Relaxed structures: CuBiTe2

In CuBiTe2, every Bi atom was replaced by Y, In or Sb. Each began in the structure of CuBiTe2, and the atoms and the lattice relaxed within its symmetry.

CuInTe2 (P-4m2), relaxed in PBE+D3(BJ) (VASP):
{"group": "P-4m2", "cell": {"a": 4.282, "c": 5.887}, "sites": [["Cu", "1b", 0.5, 0.5, 0], ["In", "1a", 0, 0, 0], ["Te", "2g", 0, 0.5, 0.6931]]}

CuYTe2 (P-4m2), held on the lattice of CuBiTe2, relaxed in PBE+D3(BJ) (VASP) (doubtful):
{"group": "P-4m2", "cell": {"a": 4.753, "c": 5.179}, "sites": [["Cu", "1b", 0.5, 0.5, 0], ["Te", "2g", 0, 0.5, 0.6916], ["Y", "1a", 0, 0, 0]]}
